Trigonal Zn2Cd6S7Se from first principles

Zn2Cd6S7Se was derived from Pb2Cd6S7Se (P3m1; itself made from CdS by substitution) by replacing Pb by Zn.

Method
VASP relaxed the cell in r2SCAN, with PBE PAW potentials (S, Zn, Se, Cd), a 450 eV cutoff, Gaussian smearing of 0.02 eV. That geometry also served for the hybrid HSE06 (VASP). A copy was also relaxed with PBEsol (VASP).

Computing times, on virtual CPUs of a shared AMD EPYC server
Method | k-points | One run
r2SCAN (VASP) | 7×7×1 | not given
PBEsol (VASP) | 7×7×1 | not given
GLLB-SC (GPAW) | 7×7×1 | 2.5 min on 2 CPUs
TASK (GPAW) | 7×7×1 | 9.7 min on 4 CPUs
HSE06 (VASP) | 4×4×1 | not given
One run is the wall time to compute the 16-atom cell from scratch, at fixed geometry with those k-points, plus any analysis of its bands, orbitals and charges, which differs between methods.

The formation energy's elemental references include the S8 molecule. Optical values are for the mean permittivity over polarisations, from direct transitions, broadened by 0.1 eV or more, and lack excitons, local fields and phonons. They have a k-mesh of their own (10×10×2), which can leave them a few per cent off. For HSE06 they come from the transitions of r2SCAN, all moved by the difference between the direct gaps, which can jump by a few tenths of an eV where that gap changes its k-point or its bands. The onset of absorption is not the band gap. In tests on known crystals, it was typically 23% too low in PBEsol and 8% too low in r2SCAN, but 9% too high with the hybrid HSE06.

Structure
The crystal is trigonal (P3m1). Its primitive cell in extended XYZ format, in Å:
16
Lattice="4.0842 0 0 -2.0421 3.537 0 0 0 26.9787" pbc="T T T"
S 0 0 6.025
S 2.042 1.179 2.571
S 0 0 12.477
S 2.042 1.179 9.492
S 0 0 19.367
S 2.042 1.179 15.917
S 2.042 1.179 22.832
Se 0 0 25.926
Cd 0 0 3.486
Cd 2.042 1.179 0.041
Cd 2.042 1.179 6.944
Cd 0 0 16.83
Cd 2.042 1.179 13.38
Cd 2.042 1.179 20.285
Zn 0 0 10.147
Zn 0 0 23.474

Stability
At 0 K, the machine-learned potential SevenNet-0 finds no imaginary vibration in a supercell of 64 atoms.

Properties
Band gap (eV): r2SCAN gives 1.19, HSE06 gives 1.74, PBEsol gives 0.66
Formation energy (eV/atom): r2SCAN gives −0.800, PBEsol gives −0.627
Volume per atom (Å³): r2SCAN gives 24.36, PBEsol gives 23.78
Onset of strong absorption (10 per μm), in eV: r2SCAN gives 3.29, HSE06 gives 3.63, PBEsol gives 2.83

In r2SCAN the gap is direct; the valence edge is mainly Se p; the conduction edge is mainly S s, Cd s and Zn s. TASK in the program GPAW disagrees on the band gap, giving 2.20 eV.